Relaxed structures: MnCo3

Biaxial strain was applied to MnCo3 in the (0001) plane. Positive strain is tensile. Indices refer to the conventional cell of the ordered crystal (R-3m). On the cubic axes of the simpler crystal in which Mn and Co aren't told apart, (0001) is of the type {111}. The atoms and the rest of the lattice relaxed, so that the only stress is the imposed one.

MnCo3 (R-3m), spin-polarized, relaxed in r2SCAN (VASP):
{"group": "R-3m", "cell": {"a": 8.005, "c": 2.496}, "sites": [["Co", "9d", 0, 0.5, 0.5], ["Mn", "3b", 0, 0, 0.5]]}

MnCo3 (R-3m), -0.5% biaxial strain in the (0001) plane, spin-polarized, relaxed in PBEsol (GPAW):
{"group": "R-3m", "cell": {"a": 7.872, "c": 2.444}, "sites": [["Co", "9d", 0, 0.5, 0.5], ["Mn", "3b", 0, 0, 0.5]]}

MnCo3 (R-3m), -1% biaxial strain in the (0001) plane, spin-polarized, relaxed in PBEsol (GPAW):
{"group": "R-3m", "cell": {"a": 7.833, "c": 2.452}, "sites": [["Co", "9d", 0, 0.5, 0.5], ["Mn", "3b", 0, 0, 0.5]]}

MnCo3 (R-3m), -1.5% biaxial strain in the (0001) plane, spin-polarized, relaxed in PBEsol (GPAW):
{"group": "R-3m", "cell": {"a": 7.793, "c": 2.46}, "sites": [["Co", "9d", 0, 0.5, 0.5], ["Mn", "3b", 0, 0, 0.5]]}

MnCo3 (R-3m), -1.5% biaxial strain in the (0001) plane, spin-polarized, relaxed in r2SCAN (VASP):
{"group": "R-3m", "cell": {"a": 7.884, "c": 2.515}, "sites": [["Co", "9d", 0, 0.5, 0.5], ["Mn", "3b", 0, 0, 0.5]]}

MnCo3 (R-3m), -1.5% biaxial strain in the (0001) plane, other dimensions held, spin-polarized, relaxed in PBEsol (GPAW):
{"group": "R-3m", "cell": {"a": 7.793, "c": 2.436}, "sites": [["Co", "9d", 0, 0.5, 0.5], ["Mn", "3b", 0, 0, 0.5]]}
